Relaxed structures: PtPd2NiSi4

A uniaxial stress strained PtPd2NiSi4 along [100]. Positive strain is tensile. Indices refer to the conventional cell of the ordered crystal (Pm). The atoms and the rest of the lattice relaxed, so that the only stress is the imposed one.

PtPd2NiSi4 (Pm), relaxed in PBEsol (VASP):
{"group": "Pm", "cell": {"a": 5.448, "b": 3.487, "c": 5.888, "beta": 90.25}, "sites": [["Ni", "1b", 0.4939, 0.5, 0.6944], ["Pd", "1a", 0.0024, 0, 0.1886], ["Pd", "1b", 0.9929, 0.5, 0.8071], ["Pt", "1a", 0.5052, 0, 0.3164], ["Si", "1a", 0.1926, 0, 0.5917], ["Si", "1a", 0.6657, 0, 0.9066], ["Si", "1b", 0.3335, 0.5, 0.0681], ["Si", "1b", 0.8139, 0.5, 0.4272]]}

PtPd2NiSi4 (Pm), -1% uniaxial strain along [100], relaxed in PBEsol (VASP):
{"group": "Pm", "cell": {"a": 5.393, "b": 3.503, "c": 5.897, "beta": 90.24}, "sites": [["Ni", "1b", 0.4934, 0.5, 0.6942], ["Pd", "1a", 0.0028, 0, 0.188], ["Pd", "1b", 0.9923, 0.5, 0.8074], ["Pt", "1a", 0.5054, 0, 0.3163], ["Si", "1a", 0.1922, 0, 0.5927], ["Si", "1a", 0.665, 0, 0.9057], ["Si", "1b", 0.334, 0.5, 0.0689], ["Si", "1b", 0.8148, 0.5, 0.4267]]}

PtPd2NiSi4 (Pm), +1% uniaxial strain along [100], relaxed in PBEsol (VASP):
{"group": "Pm", "cell": {"a": 5.502, "b": 3.466, "c": 5.885, "beta": 90.26}, "sites": [["Ni", "1b", 0.4944, 0.5, 0.6946], ["Pd", "1a", 0.0021, 0, 0.1891], ["Pd", "1b", 0.9933, 0.5, 0.8068], ["Pt", "1a", 0.505, 0, 0.3164], ["Si", "1a", 0.193, 0, 0.5903], ["Si", "1a", 0.6664, 0, 0.9077], ["Si", "1b", 0.3329, 0.5, 0.0671], ["Si", "1b", 0.813, 0.5, 0.4279]]}

PtPd2NiSi4 (Pm), +2% uniaxial strain along [100], relaxed in PBEsol (VASP):
{"group": "Pm", "cell": {"a": 5.557, "b": 3.44, "c": 5.884, "beta": 90.27}, "sites": [["Ni", "1b", 0.4949, 0.5, 0.6948], ["Pd", "1a", 0.0019, 0, 0.1897], ["Pd", "1b", 0.9935, 0.5, 0.8066], ["Pt", "1a", 0.5049, 0, 0.3164], ["Si", "1a", 0.1935, 0, 0.5888], ["Si", "1a", 0.6672, 0, 0.909], ["Si", "1b", 0.3319, 0.5, 0.0659], ["Si", "1b", 0.8122, 0.5, 0.4287]]}

PtPd2NiSi4 (Pm), +2% uniaxial strain along [100], other dimensions held, relaxed in PBEsol (VASP):
{"group": "Pm", "cell": {"a": 5.557, "b": 3.487, "c": 5.888, "beta": 90.25}, "sites": [["Ni", "1b", 0.4956, 0.5, 0.6954], ["Pd", "1a", 0.0009, 0, 0.1896], ["Pd", "1b", 0.9946, 0.5, 0.8059], ["Pt", "1a", 0.5041, 0, 0.3161], ["Si", "1a", 0.1939, 0, 0.5904], ["Si", "1a", 0.6674, 0, 0.9077], ["Si", "1b", 0.3322, 0.5, 0.0678], ["Si", "1b", 0.8112, 0.5, 0.4271]]}
